CaTaNbCo3 (I4/mmm)

CaTaNbCo3 was derived from CaNb2Ru3 (P4/mmm) by replacing 50% of the Nb by Ta in an ordered pattern, then replacing Ru by Co.

We optimised the atoms and lattice with plane-wave PBEsol in our DFT code, keeping the symmetry. We then ran r2SCAN (VASP) on the result. For comparison we relaxed it with the machine-learned potential PET-OMat-S.

Computing times, on virtual CPUs of a shared AMD EPYC server
Method | k-points | One run
PBEsol (our DFT code) | 7×7×7 | 98 s on 1 CPU
r2SCAN (VASP) | 7×7×7 | not given
PET-OMat-S | n/a | under 1 s on 1 CPU
PBEsol+DMFT (w2dynamics) | 8×8×8 | not given
One run is the wall time to compute the 12-atom cell from scratch, at fixed geometry with those k-points, plus any analysis of its bands, orbitals and charges, which differs between methods. DMFT's k-points and times are for primitive cells, which can have fewer atoms, and one run covers its bands and all the iterations of its loop.

The density of states is a broadened average over interpolated bands, and can be 20% or more from the value at the Fermi level itself. Bulk CaTaNbCo3 was computed with parallel spins. At its relaxed geometry under PBEsol, the lower of two antiparallel starts ends within 15 meV per magnetic atom, so the true order is left open.

The crystal is tetragonal (I4/mmm). Its primitive cell in fractional coordinates:
a, b, c = 4.359, 4.359, 10.334 Å; α, β, γ = 102.18°, 102.18°, 90°
Ca 0 0 0
Ca 0.5 0.5 0
Ta 0.1719 0.1719 0.3438
Ta 0.8281 0.8281 0.6562
Nb 0.6707 0.6707 0.3414
Nb 0.3293 0.3293 0.6586
Co 0.25 0.75 0.5
Co 0.75 0.25 0.5
Co 0.1121 0.6121 0.2241
Co 0.6121 0.1121 0.2241
Co 0.3879 0.8879 0.7759
Co 0.8879 0.3879 0.7759

At 0 K, PBEsol finds no imaginary vibration at the zone centre.

Property | PBEsol | PET-OMat-S | r2SCAN
Formation energy (eV/atom) | −0.034 | −0.043 | n/a
Spin moment per atom (μB) | 0.20 | n/a | 0.53
Volume per atom (Å³) | 15.62 | 16.28 | n/a
Bulk modulus (GPa) | 129 | 113 | n/a
Density of states within 0.4 eV of E_F (states/eV per atom) | 0.96 | n/a | 0.53
Shear modulus (GPa) | 48 | 45 | n/a

It has no band gap in PBEsol. The hybrid HSE06 in our DFT code has no result, as its electronic state failed the program's own checks. Dynamical mean-field theory (PBEsol+DMFT in w2dynamics; U = 7.3 eV and J = 0.88 eV on Co d; U = 3 eV and J = 0.48 eV on Nb d) describes the paramagnet at 600 K. Such results depend on U and J. The paramagnet is a metal whose quasiparticles are damped, so its mass enhancement is rough. It has a mass enhancement of 1.7 and unscreened d moments of up to 0.7 μB.